Relaxed structures: In7P3As4

In In7P3As4, one P atom in 6 was replaced by O, Si or Se. All runs used one cell of 28 atoms, in which the atoms and the lattice relaxed.

In7P3As4 (R3), relaxed in r2SCAN:
{"group": "R3", "cell": {"a": 11.258, "c": 10.424}, "sites": [["As", "3a", 0, 0, 0.995], ["As", "9b", 0.1424, 0.4274, 0.0016], ["In", "3a", 0, 0, 0.2475], ["In", "9b", 0.0431, 0.8031, 0.9129], ["In", "9b", 0.1458, 0.4331, 0.2545], ["P", "9b", 0.0463, 0.8095, 0.6668]]}

In7P3As4 (R3), relaxed in PBEsol:
{"group": "R3", "cell": {"a": 11.217, "c": 10.385}, "sites": [["As", "3a", 0, 0, 0.9947], ["As", "9b", 0.1424, 0.4273, 0.0017], ["In", "3a", 0, 0, 0.2474], ["In", "9b", 0.0429, 0.8028, 0.9127], ["In", "9b", 0.146, 0.4333, 0.2548], ["P", "9b", 0.0463, 0.8095, 0.6668]]}

In7P3As4 (R3), relaxed in r2SCAN+rVV10:
{"group": "R3", "cell": {"a": 11.213, "c": 10.383}, "sites": [["As", "3a", 0, 0, 0.9949], ["As", "9b", 0.1424, 0.4274, 0.0016], ["In", "3a", 0, 0, 0.2474], ["In", "9b", 0.0431, 0.8031, 0.9129], ["In", "9b", 0.1458, 0.4331, 0.2546], ["P", "9b", 0.0464, 0.8095, 0.6668]]}

In7P3As4 (R3), relaxed in HSE06:
{"group": "R3", "cell": {"a": 11.259, "c": 10.424}, "sites": [["As", "3a", 0, 0, 0.995], ["As", "9b", 0.1424, 0.4274, 0.0016], ["In", "3a", 0, 0, 0.2476], ["In", "9b", 0.043, 0.803, 0.9128], ["In", "9b", 0.146, 0.4332, 0.2546], ["P", "9b", 0.0464, 0.8095, 0.6668]]}

In7P3As4 (R3), relaxed in HISS:
{"group": "R3", "cell": {"a": 11.181, "c": 10.352}, "sites": [["As", "3a", 0, 0, 0.995], ["As", "9b", 0.1424, 0.4274, 0.0015], ["In", "3a", 0, 0, 0.2476], ["In", "9b", 0.0431, 0.8031, 0.9129], ["In", "9b", 0.1459, 0.4332, 0.2546], ["P", "9b", 0.0464, 0.8095, 0.6668]]}

O substituting for P in In7P3As4 (R3), 1 in 6, relaxed in r2SCAN:
28
Lattice="-0.0032 -6.4457 -6.8975 5.5902 -3.2182 6.8958 -5.5805 -3.2163 6.8888" pbc="T T T"
In -0.029 -6.443 -4.358
In -0.813 -8.746 -0.839
In 2.196 -5.825 -0.74
In -1.332 -4.57 -0.739
P 1.549 -8.222 0.012
P -2.339 -6.848 -0.024
O 0.812 -4.158 -0.003
In 0.863 -4.127 2.291
In -2.437 -6.873 2.526
In 1.605 -8.341 2.571
As 0.017 -6.407 3.339
P 3.156 -3.674 3.397
As -0.767 -2.354 3.409
P 0.809 -10.597 3.456
As -3.226 -9.17 3.509
As 4.017 -7.799 3.515
P -4.009 -5.112 3.508
In 0.874 -10.557 6
In 0.074 -6.432 5.981
In 3.117 -3.58 5.968
In -4.065 -5.336 6.08
As -0.846 -8.73 6.88
As 2.483 -5.963 6.932
As -1.633 -4.655 6.923
In -0.774 -8.679 9.504
In 2.352 -6.023 9.568
In -1.571 -4.606 9.56
As 0.019 -6.487 13.705

O substituting for P in In7P3As4 (R3), 1 in 6, relaxed in PBEsol:
28
Lattice="-0.0038 -6.4179 -6.8706 5.5682 -3.2038 6.8689 -5.5572 -3.2018 6.8609" pbc="T T T"
In -0.033 -6.417 -4.346
In -0.811 -8.708 -0.834
In 2.186 -5.803 -0.737
In -1.326 -4.549 -0.736
P 1.54 -8.185 0.013
P -2.328 -6.816 -0.027
O 0.809 -4.141 -0.003
In 0.863 -4.11 2.281
In -2.429 -6.842 2.512
In 1.599 -8.309 2.561
As 0.016 -6.381 3.323
P 0.806 -10.552 3.444
P 3.141 -3.658 3.383
As -0.763 -2.346 3.397
As -3.216 -9.13 3.494
As 4 -7.763 3.502
P -3.994 -5.093 3.495
In 3.102 -3.557 5.942
In 0.875 -10.508 5.976
In 0.081 -6.403 5.955
In -4.045 -5.313 6.054
As -0.843 -8.691 6.851
As 2.478 -5.933 6.909
As -1.624 -4.637 6.898
In -0.77 -8.637 9.466
In 2.341 -6 9.536
In -1.563 -4.585 9.526
As 0.02 -6.457 13.643

O substituting for P in In7P3As4 (R3), 1 in 6, relaxed in r2SCAN+rVV10:
28
Lattice="-0.0015 -6.4197 -6.8668 5.5631 -3.2069 6.8653 -5.5569 -3.2051 6.8611" pbc="T T T"
In -0.03 -6.416 -4.342
In -0.812 -8.716 -0.834
In 2.181 -5.802 -0.734
In -1.323 -4.551 -0.733
P 1.541 -8.189 0.014
P -2.327 -6.819 -0.025
O 0.806 -4.144 -0.002
In 0.858 -4.111 2.277
In -2.425 -6.849 2.516
In 1.597 -8.31 2.564
As 0.018 -6.379 3.325
P 0.805 -10.557 3.443
P 3.139 -3.66 3.38
As -0.761 -2.345 3.394
As -3.213 -9.134 3.498
As 3.998 -7.767 3.504
P -3.99 -5.095 3.496
In 3.099 -3.566 5.941
In 0.868 -10.516 5.978
In 0.075 -6.409 5.956
In -4.048 -5.321 6.057
As -0.847 -8.699 6.85
As 2.473 -5.942 6.905
As -1.627 -4.64 6.896
In -0.772 -8.646 9.463
In 2.339 -6.004 9.53
In -1.567 -4.588 9.522
As 0.017 -6.465 13.642

O substituting for P in In7P3As4 (R3), 1 in 6, relaxed in HSE06:
28
Lattice="-0.006 -6.4454 -6.8874 5.5866 -3.2197 6.8893 -5.5804 -3.2229 6.8828" pbc="T T T"
In -0.028 -6.442 -4.353
In -0.814 -8.746 -0.832
In 2.192 -5.831 -0.736
In -1.335 -4.577 -0.737
P 1.547 -8.224 0.015
P -2.342 -6.849 -0.022
O 0.809 -4.166 0.004
In 0.86 -4.129 2.295
In -2.44 -6.876 2.525
In 1.597 -8.344 2.572
As 0.012 -6.407 3.34
P 3.152 -3.674 3.394
As -0.767 -2.35 3.406
P 0.804 -10.6 3.455
As -3.226 -9.176 3.505
As 4.012 -7.799 3.51
P -4.01 -5.114 3.501
In 0.866 -10.564 5.998
In 0.067 -6.437 5.982
In 3.115 -3.587 5.966
In -4.067 -5.35 6.075
As -0.852 -8.736 6.876
As 2.479 -5.97 6.926
As -1.635 -4.658 6.917
In -0.778 -8.685 9.499
In 2.349 -6.026 9.559
In -1.571 -4.616 9.55
As 0.017 -6.496 13.69

Si substituting for P in In7P3As4 (R3), 1 in 6, spin-polarized, relaxed in r2SCAN:
28
Lattice="-0.016 -6.5262 -6.9755 5.6247 -3.2473 6.9738 -5.6203 -3.2633 6.9627" pbc="T T T"
In -0.008 -6.522 -4.383
In -0.807 -8.792 -0.82
In 2.335 -6.078 -0.826
In -1.568 -4.712 -0.839
P 1.594 -8.404 -0.011
P -2.434 -6.98 0
Si 0.806 -4.191 0.007
In 1.566 -8.434 2.556
In -2.466 -6.939 2.574
In 0.875 -4.162 2.567
As -0.007 -6.51 3.448
P 0.799 -10.715 3.475
As -3.198 -9.319 3.487
As 3.98 -7.907 3.489
P -4.025 -5.099 3.465
P 3.229 -3.707 3.514
As -0.795 -2.33 3.522
In 0.846 -10.688 6.044
In -4.044 -5.201 6.039
In -0.027 -6.527 6.076
In 3.183 -3.696 6.073
As -0.813 -8.863 6.985
As 2.407 -6.053 6.973
As -1.616 -4.632 6.973
In -0.794 -8.801 9.631
In 2.385 -6.047 9.614
In -1.567 -4.698 9.613
As 0.016 -6.496 13.89

Si substituting for P in In7P3As4 (R3), 1 in 6, spin-polarized, relaxed in PBEsol:
28
Lattice="-0.0178 -6.4976 -6.9457 5.5977 -3.2308 6.9433 -5.5948 -3.2497 6.9321" pbc="T T T"
In -0.009 -6.493 -4.364
In -0.805 -8.75 -0.815
In 2.322 -6.054 -0.82
In -1.562 -4.696 -0.832
P 1.586 -8.366 -0.013
P -2.426 -6.949 0
Si 0.8 -4.172 0.007
In 1.556 -8.399 2.542
In -2.459 -6.906 2.561
In 0.875 -4.142 2.557
As -0.008 -6.478 3.429
P -4.008 -5.075 3.449
P 0.793 -10.666 3.458
As -3.184 -9.276 3.475
As 3.958 -7.87 3.477
P 3.214 -3.688 3.498
As -0.791 -2.321 3.507
In 0.841 -10.64 6.015
In -0.031 -6.498 6.047
In -4.026 -5.18 6.008
In 3.167 -3.68 6.045
As 2.394 -6.027 6.941
As -1.613 -4.609 6.942
As -0.813 -8.825 6.956
In -0.792 -8.76 9.591
In 2.371 -6.017 9.572
In -1.559 -4.677 9.572
As 0.016 -6.467 13.828

Si substituting for P in In7P3As4 (R3), 1 in 6, spin-polarized, relaxed in r2SCAN+rVV10:
28
Lattice="-0.0164 -6.4996 -6.9481 5.601 -3.2332 6.9459 -5.5976 -3.2502 6.9352" pbc="T T T"
In -0.007 -6.495 -4.366
In -0.804 -8.754 -0.815
In 2.326 -6.053 -0.823
In -1.562 -4.694 -0.835
P 1.588 -8.369 -0.012
P -2.426 -6.951 0
Si 0.802 -4.174 0.008
In 1.559 -8.399 2.545
In -2.457 -6.91 2.564
In 0.871 -4.145 2.558
As -0.008 -6.482 3.434
P 0.795 -10.67 3.459
As -3.184 -9.28 3.474
As 3.962 -7.875 3.476
P -4.009 -5.077 3.45
P 3.215 -3.692 3.5
As -0.792 -2.32 3.509
In 0.841 -10.644 6.018
In -4.027 -5.18 6.013
In 3.17 -3.683 6.049
In -0.03 -6.5 6.052
As 2.395 -6.029 6.944
As -1.611 -4.611 6.945
As -0.811 -8.828 6.958
In -0.792 -8.766 9.594
In 2.376 -6.02 9.575
In -1.561 -4.679 9.574
As 0.016 -6.469 13.835

Si substituting for P in In7P3As4 (R3), 1 in 6, spin-polarized, relaxed in HSE06:
28
Lattice="-0.0062 -6.5186 -6.9614 5.6441 -3.2567 6.964 -5.635 -3.2586 6.9557" pbc="T T T"
In -0.001 -6.513 -4.369
In -0.792 -8.781 -0.81
In 2.361 -6.071 -0.815
In -1.571 -4.699 -0.822
P 1.61 -8.398 -0.009
P -2.429 -6.978 0
Si 0.811 -4.196 0.003
In 1.582 -8.436 2.558
In -2.466 -6.935 2.572
In 0.883 -4.164 2.572
As -0.004 -6.513 3.444
P 0.814 -10.717 3.473
As -3.199 -9.314 3.485
As 3.999 -7.911 3.489
P -4.033 -5.098 3.461
P 3.244 -3.714 3.505
As -0.798 -2.333 3.513
In 0.869 -10.688 6.043
In -4.048 -5.189 6.037
In -0.021 -6.521 6.078
In 3.193 -3.696 6.068
As -0.798 -8.868 6.974
As 2.412 -6.056 6.962
As -1.621 -4.629 6.963
In -0.786 -8.801 9.621
In 2.393 -6.052 9.604
In -1.566 -4.698 9.605
As 0.016 -6.504 13.872

Si substituting for P in In7P3As4 (R3), 1 in 6, spin-polarized, relaxed in HISS:
28
Lattice="-0.0067 -6.476 -6.9156 5.6044 -3.2339 6.9172 -5.5956 -3.2366 6.9088" pbc="T T T"
In 0 -6.471 -4.341
In -0.789 -8.724 -0.806
In 2.344 -6.034 -0.813
In -1.564 -4.669 -0.822
P 1.597 -8.344 -0.009
P -2.413 -6.932 0
Si 0.805 -4.167 0.004
In 1.571 -8.379 2.541
In -2.449 -6.888 2.555
In 0.876 -4.136 2.559
P 0.808 -10.645 3.449
As -0.003 -6.47 3.421
P -4.005 -5.064 3.437
As -3.177 -9.252 3.459
As 3.972 -7.858 3.462
P 3.222 -3.688 3.482
As -0.793 -2.316 3.49
In 0.86 -10.616 6.002
In -0.021 -6.477 6.035
In -4.019 -5.15 5.996
In 3.171 -3.672 6.027
As -0.793 -8.807 6.927
As 2.396 -6.015 6.916
As -1.608 -4.599 6.916
In 2.377 -6.011 9.54
In -1.556 -4.665 9.54
In -0.782 -8.741 9.556
As 0.015 -6.458 13.779

Se substituting for P in In7P3As4 (R3), 1 in 6, relaxed in r2SCAN:
28
Lattice="-0.0024 -6.5316 -7.0373 5.6569 -3.2668 7.0403 -5.6538 -3.2678 7.0373" pbc="T T T"
In 0.011 -6.544 -4.419
In 2.486 -6.194 -0.884
In -1.738 -4.726 -0.895
In -0.799 -8.816 -0.844
P 1.596 -8.422 0.009
P -2.425 -7.009 0.021
Se 0.814 -4.211 0.006
In 1.609 -8.481 2.587
In -2.469 -6.94 2.598
In 0.87 -4.186 2.75
P 0.816 -10.746 3.534
As -3.217 -9.314 3.527
As 4.033 -7.938 3.52
As 0.002 -6.563 3.472
P -4.062 -5.132 3.51
P 3.26 -3.706 3.534
As -0.829 -2.335 3.545
In 0.87 -10.716 6.111
In -0.006 -6.536 6.116
In -4.003 -5.045 6.063
In 3.189 -3.695 6.107
As -0.019 -13.047 7.011
As -0.779 -8.87 7.08
As 2.414 -6.042 7.066
As -1.6 -4.658 7.068
In -0.809 -8.825 9.732
In 2.367 -6.082 9.717
In -1.571 -4.683 9.721

Se substituting for P in In7P3As4 (R3), 1 in 6, relaxed in PBEsol:
28
Lattice="-0.0022 -6.502 -7.0092 5.6297 -3.2519 7.0119 -5.6267 -3.2527 7.0091" pbc="T T T"
In 0.012 -6.515 -4.403
In 2.472 -6.164 -0.877
In -1.728 -4.705 -0.889
In -0.796 -8.776 -0.84
P 1.586 -8.385 0.01
P -2.413 -6.979 0.022
Se 0.81 -4.191 0.006
In 1.603 -8.447 2.574
In -2.459 -6.906 2.585
In 0.868 -4.167 2.733
P 0.813 -10.697 3.521
As -3.2 -9.269 3.514
As 4.015 -7.902 3.506
As 0.003 -6.536 3.454
P -4.044 -5.11 3.496
P 3.245 -3.687 3.519
As -0.827 -2.325 3.532
In -3.985 -5.025 6.039
In 0.869 -10.666 6.084
In -0.004 -6.506 6.087
In 3.17 -3.675 6.078
As -0.021 -12.986 6.982
As 2.403 -6.012 7.04
As -1.59 -4.637 7.042
As -0.772 -8.829 7.054
In -0.806 -8.782 9.695
In 2.352 -6.057 9.68
In -1.562 -4.661 9.684

Se substituting for P in In7P3As4 (R3), 1 in 6, relaxed in r2SCAN+rVV10:
28
Lattice="-0.0029 -6.5063 -7.0039 5.6354 -3.2539 7.007 -5.6314 -3.2549 7.0032" pbc="T T T"
In 0.011 -6.519 -4.398
In 2.476 -6.168 -0.877
In -1.73 -4.707 -0.889
In -0.797 -8.783 -0.841
P 1.588 -8.389 0.008
P -2.415 -6.983 0.02
Se 0.81 -4.194 0.004
In 1.605 -8.449 2.575
In -2.459 -6.913 2.587
In 0.866 -4.17 2.735
P 0.813 -10.703 3.517
As -3.204 -9.276 3.51
As 4.019 -7.907 3.503
As 0.003 -6.538 3.452
P -4.047 -5.113 3.493
P 3.247 -3.69 3.515
As -0.827 -2.327 3.527
In -3.987 -5.027 6.037
In 0.867 -10.673 6.084
In -0.004 -6.51 6.085
In 3.176 -3.68 6.077
As -0.019 -12.996 6.976
As -0.775 -8.834 7.046
As 2.406 -6.018 7.032
As -1.593 -4.64 7.033
In -0.806 -8.79 9.687
In 2.357 -6.06 9.672
In -1.564 -4.663 9.675

Se substituting for P in In7P3As4 (R3), 1 in 6, relaxed in HSE06:
28
Lattice="-0.016 -6.5492 -6.9928 5.6947 -3.2684 7 -5.678 -3.2773 6.9825" pbc="T T T"
In 0 -6.557 -4.384
In 2.492 -6.205 -0.864
In -1.744 -4.74 -0.881
In -0.805 -8.834 -0.834
P 1.597 -8.442 0
P -2.447 -7.029 0.008
Se 0.813 -4.221 -0.004
In 1.614 -8.498 2.577
In -2.484 -6.96 2.584
In 0.88 -4.194 2.74
As -0.005 -6.576 3.436
P 0.814 -10.769 3.502
As -3.241 -9.344 3.488
As 4.048 -7.951 3.489
P -4.084 -5.145 3.471
P 3.279 -3.714 3.504
As -0.833 -2.339 3.508
In -4.016 -5.061 6.027
In 0.879 -10.738 6.079
In -0.001 -6.549 6.083
In 3.218 -3.699 6.079
As -0.018 -13.076 6.952
As -0.785 -8.892 7.02
As 2.428 -6.055 7.011
As -1.603 -4.665 7.008
In -0.801 -8.842 9.672
In 2.389 -6.089 9.661
In -1.566 -4.695 9.662
